Relaxed structures: MgSe

In MgSe, every Mg atom was replaced by Zn or Cd. Each began in the structure of MgSe, and the atoms and the lattice relaxed within its symmetry.

MgSe (P63mc), relaxed in PBE (our DFT code):
{"group": "P6_3mc", "cell": {"a": 4.257, "c": 6.863}, "sites": [["Mg", "2b", "1/3", "2/3", 0.998], ["Se", "2b", "1/3", "2/3", 0.377]]}

MgSe (P63mc), relaxed in PBE+D3(BJ) (VASP):
{"group": "P6_3mc", "cell": {"a": 4.199, "c": 6.766}, "sites": [["Mg", "2b", "1/3", "2/3", 0.9979], ["Se", "2b", "1/3", "2/3", 0.3771]]}

ZnSe (P63mc), relaxed in PBE (our DFT code):
{"group": "P6_3mc", "cell": {"a": 4.048, "c": 6.646}, "sites": [["Se", "2b", "1/3", "2/3", 0.3746], ["Zn", "2b", "1/3", "2/3", 0.0004]]}

CdSe (P63mc), relaxed in PBE (our DFT code):
{"group": "P6_3mc", "cell": {"a": 4.383, "c": 7.154}, "sites": [["Cd", "2b", "1/3", "2/3", 0.9996], ["Se", "2b", "1/3", "2/3", 0.3754]]}
